Relaxed structures: SrCdCr2O8

In SrCdCr2O8, a fraction x of the Sr atoms was replaced by Ba. Every composition used one cell of 24 atoms with 2 of these sites, and the atoms and the lattice relaxed.

SrCdCr2O8 (I-4m2), relaxed in r2SCAN+rVV10:
{"group": "I-4m2", "cell": {"a": 7.246, "c": 6.395}, "sites": [["Cd", "2c", 0, 0.5, 0.25], ["Cr", "2b", 0, 0, 0.5], ["Cr", "2d", 0, 0.5, 0.75], ["O", "8i", 0, 0.1829, 0.3472], ["O", "8i", 0, 0.3227, 0.908], ["Sr", "2a", 0, 0, 0]]}

BaSrCd2Cr4O16 (P-4m2), unstable to distortion according to a learned potential, relaxed in PBEsol:
{"group": "P-4m2", "cell": {"a": 7.354, "c": 6.479}, "sites": [["Ba", "1a", 0, 0, 0], ["Cd", "2g", 0, 0.5, 0.2477], ["Cr", "1b", 0.5, 0.5, 0], ["Cr", "1d", 0, 0, 0.5], ["Cr", "2g", 0, 0.5, 0.7366], ["O", "4j", 0, 0.1824, 0.3517], ["O", "4j", 0, 0.3281, 0.8961], ["O", "4k", 0.1771, 0.5, 0.5812], ["O", "4k", 0.3193, 0.5, 0.1518], ["Sr", "1c", 0.5, 0.5, 0.5]]}

BaSrCd2Cr4O16 (P-4m2), unstable to distortion according to a learned potential, relaxed in r2SCAN:
{"group": "P-4m2", "cell": {"a": 7.377, "c": 6.52}, "sites": [["Ba", "1a", 0, 0, 0], ["Cd", "2g", 0, 0.5, 0.247], ["Cr", "1b", 0.5, 0.5, 0], ["Cr", "1d", 0, 0, 0.5], ["Cr", "2g", 0, 0.5, 0.7362], ["O", "4j", 0, 0.182, 0.3535], ["O", "4j", 0, 0.3293, 0.8948], ["O", "4k", 0.1758, 0.5, 0.5816], ["O", "4k", 0.32, 0.5, 0.1504], ["Sr", "1c", 0.5, 0.5, 0.5]]}

BaSrCd2Cr4O16 (P-4m2), unstable to distortion according to a learned potential, relaxed in r2SCAN+rVV10:
{"group": "P-4m2", "cell": {"a": 7.33, "c": 6.502}, "sites": [["Ba", "1a", 0, 0, 0], ["Cd", "2g", 0, 0.5, 0.2458], ["Cr", "1b", 0.5, 0.5, 0], ["Cr", "1d", 0, 0, 0.5], ["Cr", "2g", 0, 0.5, 0.7359], ["O", "4j", 0, 0.1832, 0.3534], ["O", "4j", 0, 0.3286, 0.8951], ["O", "4k", 0.1767, 0.5, 0.581], ["O", "4k", 0.3188, 0.5, 0.1506], ["Sr", "1c", 0.5, 0.5, 0.5]]}

BaCdCr2O8 (I-4m2), relaxed in HSE06:
{"group": "I-4m2", "cell": {"a": 7.523, "c": 6.578}, "sites": [["Ba", "2a", 0, 0, 0], ["Cd", "2c", 0, 0.5, 0.25], ["Cr", "2b", 0, 0, 0.5], ["Cr", "2d", 0, 0.5, 0.75], ["O", "8i", 0, 0.1764, 0.3552], ["O", "8i", 0, 0.3319, 0.9047]]}

BaCdCr2O8 (I-4m2), relaxed in PBEsol:
{"group": "I-4m2", "cell": {"a": 7.461, "c": 6.544}, "sites": [["Ba", "2a", 0, 0, 0], ["Cd", "2c", 0, 0.5, 0.25], ["Cr", "2b", 0, 0, 0.5], ["Cr", "2d", 0, 0.5, 0.75], ["O", "8i", 0, 0.18, 0.3527], ["O", "8i", 0, 0.3292, 0.9077]]}

BaCdCr2O8 (I-4m2), relaxed in r2SCAN:
{"group": "I-4m2", "cell": {"a": 7.487, "c": 6.591}, "sites": [["Ba", "2a", 0, 0, 0], ["Cd", "2c", 0, 0.5, 0.25], ["Cr", "2b", 0, 0, 0.5], ["Cr", "2d", 0, 0.5, 0.75], ["O", "8i", 0, 0.1795, 0.3546], ["O", "8i", 0, 0.3306, 0.9068]]}

BaCdCr2O8 (I-4m2), relaxed in r2SCAN+rVV10:
{"group": "I-4m2", "cell": {"a": 7.434, "c": 6.575}, "sites": [["Ba", "2a", 0, 0, 0], ["Cd", "2c", 0, 0.5, 0.25], ["Cr", "2b", 0, 0, 0.5], ["Cr", "2d", 0, 0.5, 0.75], ["O", "8i", 0, 0.1809, 0.3545], ["O", "8i", 0, 0.3297, 0.9072]]}
